Computed properties of Ga5Sb4Bi (Cm)

This crystal was built from In5Sb4Bi (R3m; itself made from InSb by substitution) by replacing In by Ga.

Structure relaxed by PBEsol in the program VASP. Relaxed separately: the machine-learned potential PET-OMat-S.

Computing times, on virtual CPUs of a shared server
Method | k-points | One run
PBEsol (VASP) | 6×6×1 | 2.9 min on 1 CPU
r2SCAN+rVV10 (VASP) | 6×6×1 | 19 min on 1 CPU
PET-OMat-S | n/a | under 1 s on 1 CPU
One run is the wall time to compute the 10-atom cell from scratch, at fixed geometry with those k-points, plus any analysis of its bands, orbitals and charges, which differs between methods.

The relaxed crystal lies within 0.1 Å of the higher symmetry R3m. In a test of crystals so near a higher symmetry, about one in twenty had stopped over 1 meV per atom short of its minimum.

data_Ga5Sb4Bi
_symmetry_space_group_name_H-M 'Cm'
_symmetry_Int_Tables_number 8
_cell_length_a 7.539
_cell_length_b 4.369
_cell_length_c 17.913
_cell_angle_alpha 90
_cell_angle_beta 98.02
_cell_angle_gamma 90
loop_
_atom_site_label
_atom_site_fract_x
_atom_site_fract_y
_atom_site_fract_z
Ga1 0.0001 0 0.9999
Ga2 0.3994 0 0.1977
Ga3 0.799 0 0.3957
Ga4 0.202 0 0.6043
Ga5 0.6011 0 0.8021
Sb1 0.0495 0 0.1491
Sb2 0.4489 0 0.3471
Sb3 0.2509 0 0.7532
Sb4 0.6501 0 0.9513
Bi1 0.8491 0 0.5494

Property | PBEsol | PET-OMat-S
Formation energy (eV/atom) | −0.074 | −0.100
Volume per atom (Å³) | 29.21 | 30.73
Bulk modulus (GPa) | n/a | 41

It has no band gap in PBEsol.

At 0 K, PET-OMat-S finds no imaginary vibration in a supercell of 40 atoms.